Orthorhombic Ti3ZnB4 from first principles

The starting structure is a calculated one, made by putting other elements into a structure from the Materials Project or the Crystallography Open Database and relaxing it with the learned potential PET-OMat.

Method
Our DFT code relaxed the cell in r2SCAN, with our DFT code's soft PAW datasets, plane waves to 500 eV, Gaussian smearing of 0.1 eV. A copy was also relaxed with PBEsol (our DFT code) and the machine-learned potential PET-OMAD-S.

Computing times, on virtual CPUs of a shared AMD EPYC server
Method | k-points | One run
r2SCAN (our DFT code) | 13×12×5 | 47 s on 1 CPU
PBEsol (our DFT code) | 13×12×5 | 28 s on 1 CPU
r2SCAN-L (VASP) | 13×12×5 | not given
r2SCAN+rVV10 (VASP) | 13×12×5 | not given
HSE06 (our DFT code) | 11×10×4 | 54 s on 4 CPUs
PET-OMAD-S | n/a | under 1 s on 1 CPU
One run is the wall time to compute the 8-atom cell from scratch, at fixed geometry with those k-points, plus any analysis of its bands, orbitals and charges, which differs between methods.

The resistivity is only the part that phonons cause in a perfect, ordered crystal, by the Boltzmann equation with harmonic phonons and no thermal expansion. In tests, half of 74 compounds measured 1.1 to 2 times r2SCAN's value, or 1.2 to 2.1 times PBEsol's, in part from their defects. A quarter measured more, carbides often several times as much, and a few about a third less than was computed. The mean over directions is the inverse of the mean conductivity, and is near a polycrystal's value. The density of states is a broadened average over interpolated bands, and can be 20% or more from the value at the Fermi level itself.

Structure
The crystal is orthorhombic, Pmmm (No. 47), with a = 3.027 Å, b = 3.244 Å, c = 8.244 Å. Its sites are B 2r (0, 1/2, 0.214), 2t (1/2, 1/2, 0.108); Ti 1a (0, 0, 0), 2s (1/2, 0, 0.307); Zn 1g (0, 1/2, 1/2).

Stability
At 0 K, r2SCAN finds no imaginary vibration in a supercell of 256 atoms.

Properties
Property | r2SCAN | PBEsol | PET-OMAD-S
Formation energy (eV/atom) | −0.899 | −0.900 | −0.890
Volume per atom (Å³) | 10.12 | 9.94 | 9.94
Resistivity from phonons at 300 K (mean over directions), in μΩ cm | 17.0 | 16.4 | n/a
Bulk modulus (GPa) | n/a | 205 | 186
Density of states at E_F (states/eV per atom) | 0.18 | 0.19 | n/a

It has no band gap in r2SCAN, and the states at the Fermi level are mainly Ti d. It has none in HSE06 either.